Relaxed structures: CdAs2

Biaxial strain was applied to CdAs2 in the (001) plane. Positive strain is tensile. The atoms and the rest of the lattice relaxed, so that the only stress is the imposed one.

CdAs2 (I4122), relaxed in LDA (CP2K):
{"group": "I4_122", "cell": {"a": 7.887, "c": 4.642}, "sites": [["As", "8f", 0.0576, 0.25, 0.625], ["Cd", "4a", 0, 0, 0]]}

CdAs2 (I4122), -1% biaxial strain in the (001) plane, relaxed in PBEsol (VASP):
{"group": "I4_122", "cell": {"a": 7.88, "c": 4.711}, "sites": [["As", "8f", 0.0569, 0.25, 0.625], ["Cd", "4a", 0, 0, 0]]}

CdAs2 (I4122), -1% biaxial strain in the (001) plane, relaxed in LDA (CP2K):
{"group": "I4_122", "cell": {"a": 7.809, "c": 4.681}, "sites": [["As", "8f", 0.0561, 0.25, 0.625], ["Cd", "4a", 0, 0, 0]]}

CdAs2 (I4122), -2% biaxial strain in the (001) plane, relaxed in PBEsol (VASP):
{"group": "I4_122", "cell": {"a": 7.8, "c": 4.752}, "sites": [["As", "8f", 0.0554, 0.25, 0.625], ["Cd", "4a", 0, 0, 0]]}

CdAs2 (I4122), -2% biaxial strain in the (001) plane, relaxed in LDA (CP2K):
{"group": "I4_122", "cell": {"a": 7.73, "c": 4.722}, "sites": [["As", "8f", 0.0547, 0.25, 0.625], ["Cd", "4a", 0, 0, 0]]}

CdAs2 (I4122), -3% biaxial strain in the (001) plane, relaxed in PBEsol (VASP):
{"group": "I4_122", "cell": {"a": 7.721, "c": 4.797}, "sites": [["As", "8f", 0.0539, 0.25, 0.625], ["Cd", "4a", 0, 0, 0]]}

CdAs2 (I4122), -3% biaxial strain in the (001) plane, relaxed in LDA (CP2K):
{"group": "I4_122", "cell": {"a": 7.651, "c": 4.768}, "sites": [["As", "8f", 0.0531, 0.25, 0.625], ["Cd", "4a", 0, 0, 0]]}

CdAs2 (I4122), -3% biaxial strain in the (001) plane, other dimensions held, relaxed in PBEsol (VASP):
{"group": "I4_122", "cell": {"a": 7.721, "c": 4.672}, "sites": [["As", "8f", 0.0532, 0.25, 0.625], ["Cd", "4a", 0, 0, 0]]}

CdAs2 (I4122), -3% biaxial strain in the (001) plane, other dimensions held, relaxed in LDA (CP2K):
{"group": "I4_122", "cell": {"a": 7.651, "c": 4.642}, "sites": [["As", "8f", 0.0525, 0.25, 0.625], ["Cd", "4a", 0, 0, 0]]}
